Relaxed structures: C3H10Cl2N2O4

In C3H10Cl2N2O4, every C atom was replaced by Si or Ge. Each began in the structure of C3H10Cl2N2O4, and the atoms and the lattice relaxed within its symmetry.

C3H10Cl2N2O4 (P-1), relaxed in rVV10:
{"group": "P-1", "cell": {"a": 5.936, "b": 7.437, "c": 9.335, "alpha": 93.73, "beta": 101.51, "gamma": 91.14}, "sites": [["C", "2i", 0.2975, 0.7629, 0.8684], ["C", "2i", 0.3526, 0.7485, 0.6147], ["C", "2i", 0.3586, 0.3824, 0.1891], ["Cl", "2i", 0.0526, 0.2541, 0.7507], ["Cl", "2i", 0.45, 0.2468, 0.5058], ["H", "2i", 0.1849, 0.8764, 0.8449], ["H", "2i", 0.2008, 0.6346, 0.8411], ["H", "2i", 0.232, 0.3795, 0.2594], ["H", "2i", 0.2384, 0.862, 0.5952], ["H", "2i", 0.2578, 0.6188, 0.5956], ["H", "2i", 0.276, 0.3589, 0.0737], ["H", "2i", 0.2785, 0.0511, 0.2551], ["H", "2i", 0.3878, 0.7747, 0.9824], ["H", "2i", 0.4579, 0.5101, 0.2102], ["H", "2i", 0.4947, 0.0404, 0.7961], ["N", "2i", 0.3901, 0.0615, 0.1843], ["N", "2i", 0.478, 0.7685, 0.7748], ["O", "2i", 0.0145, 0.9224, 0.3317], ["O", "2i", 0.0159, 0.3989, 0.6486], ["O", "2i", 0.0831, 0.7157, 0.1351], ["O", "2i", 0.301, 0.2538, 0.8198]]}

C3H10Cl2N2O4 (P-1), relaxed in HSE06+D3(BJ):
{"group": "P-1", "cell": {"a": 5.969, "b": 7.463, "c": 9.422, "alpha": 94.14, "beta": 101.42, "gamma": 91.17}, "sites": [["C", "2i", 0.3002, 0.7639, 0.8652], ["C", "2i", 0.3541, 0.7483, 0.6179], ["C", "2i", 0.3635, 0.3783, 0.191], ["Cl", "2i", 0.0547, 0.2528, 0.7527], ["Cl", "2i", 0.453, 0.2468, 0.4997], ["H", "2i", 0.189, 0.8761, 0.8429], ["H", "2i", 0.2042, 0.6369, 0.8381], ["H", "2i", 0.2386, 0.3772, 0.2603], ["H", "2i", 0.2398, 0.8595, 0.5991], ["H", "2i", 0.2601, 0.6198, 0.5991], ["H", "2i", 0.281, 0.3537, 0.0777], ["H", "2i", 0.2842, 0.053, 0.2548], ["H", "2i", 0.3887, 0.7756, 0.9776], ["H", "2i", 0.4612, 0.5051, 0.2106], ["H", "2i", 0.4913, 0.0369, 0.7956], ["N", "2i", 0.3964, 0.064, 0.1871], ["N", "2i", 0.4767, 0.7696, 0.7738], ["O", "2i", 0.014, 0.9191, 0.3255], ["O", "2i", 0.0211, 0.3917, 0.6534], ["O", "2i", 0.0753, 0.7137, 0.1366], ["O", "2i", 0.2949, 0.2507, 0.8183]]}

Ge3H10Cl2N2O4 (P-1), relaxed in HSE06+D3(BJ):
{"group": "P-1", "cell": {"a": 6.738, "b": 7.754, "c": 10.105, "alpha": 93.58, "beta": 96.57, "gamma": 90.39}, "sites": [["Cl", "2i", 0.0091, 0.2414, 0.75], ["Cl", "2i", 0.4692, 0.2385, 0.5225], ["Ge", "2i", 0.2779, 0.759, 0.925], ["Ge", "2i", 0.2962, 0.749, 0.6039], ["Ge", "2i", 0.3388, 0.3828, 0.1946], ["H", "2i", 0.1491, 0.6033, 0.8715], ["H", "2i", 0.1668, 0.9062, 0.5885], ["H", "2i", 0.1687, 0.928, 0.933], ["H", "2i", 0.1924, 0.3302, 0.2882], ["H", "2i", 0.211, 0.5676, 0.5984], ["H", "2i", 0.2639, 0.3521, 0.048], ["H", "2i", 0.3592, 0.027, 0.2555], ["H", "2i", 0.4284, 0.0454, 0.7897], ["H", "2i", 0.4346, 0.7257, 0.0391], ["H", "2i", 0.456, 0.5481, 0.2358], ["N", "2i", 0.4456, 0.7857, 0.7797], ["N", "2i", 0.4642, 0.0445, 0.1927], ["O", "2i", 0.0319, 0.666, 0.3686], ["O", "2i", 0.0678, 0.932, 0.2737], ["O", "2i", 0.0856, 0.6708, 0.1437], ["O", "2i", 0.2207, 0.239, 0.7887]]}
